Crystal record: MnNiS2 (Fd-3m)

This crystal was derived from MnNiS2 (R-3m; itself made from MnS by substitution) by rearranging the Mn and Ni atoms into a pattern of space group Fd-3m.

How was it computed?
Our DFT code relaxed the cell in LDA, with our DFT code's soft PAW datasets, plane waves to 420 eV, Gaussian smearing of 0.1 eV. A copy was also relaxed with the machine-learned potential MACE-MPA-0.

Computing times, on virtual CPUs of a shared Intel Xeon (Granite Rapids) server
Method | k-points | One run
LDA (our DFT code) | 7×7×7 | 2 min on 2 CPUs
MACE-MPA-0 | n/a | under 1 s on 1 CPU
One run is the wall time to compute the 16-atom cell from scratch, at fixed geometry with those k-points, plus any analysis of its bands, orbitals and charges, which differs between methods.

The formation energy's elemental references include antiferromagnetic fcc Mn and the S8 molecule. Bulk MnNiS2 (Fd-3m order) was computed with parallel spins. At its relaxed geometry under LDA, the lower of two antiparallel starts ends within 15 meV per magnetic atom, so the true order is left open. The k-mesh alone can make changes of about 3% in the density of states, so its trend here is hardly resolved.

Where are the atoms?
The crystal is cubic (Fd-3m). Its primitive cell in extended XYZ format, in Å:
16
Lattice="3.3312 5.7758 -0.0043 3.3364 -5.7728 -0.0043 -3.3416 1.9233 -5.4398" pbc="T T T"
S -1.674 2.886 -4.179
S 0.033 0.022 -4.15
S -0.046 5.796 -4.15
S 1.66 2.844 -4.152
S 0.036 1.903 -1.396
S 1.666 -0.918 -1.399
S 1.663 4.813 -1.367
S 3.293 1.904 -1.401
Mn -1.671 0.962 -2.771
Mn -0.003 -1.925 -2.773
Mn -0.005 3.85 -2.773
Mn 1.668 -2.886 -0.053
Ni 1.663 0.963 -2.775
Ni 0 0 -0.051
Ni 1.666 2.888 -0.053
Ni 3.334 0.002 -0.055

What is known of its stability?
At 0 K, MACE-MPA-0 finds no imaginary vibration at the zone centre. In LDA another ordering, of space group P4/mmm, lies 15 meV/atom lower.

What does the calculation predict?
Property | Method and value
Formation energy (eV/atom) | LDA gives −0.401, MACE-MPA-0 gives −0.359
Spin moment per atom (μB) | LDA gives 0.72
Volume per atom (Å³) | LDA gives 13.10, MACE-MPA-0 gives 14.81
Bulk modulus (GPa) | MACE-MPA-0 gives 80

It has no band gap in LDA, and the states at the Fermi level are mainly Mn d and Ni d. Local-orbital PBE in the program CP2K has no result, as it didn't converge within the allowed steps. r2SCAN in our DFT code has no result, as it didn't converge within the allowed steps.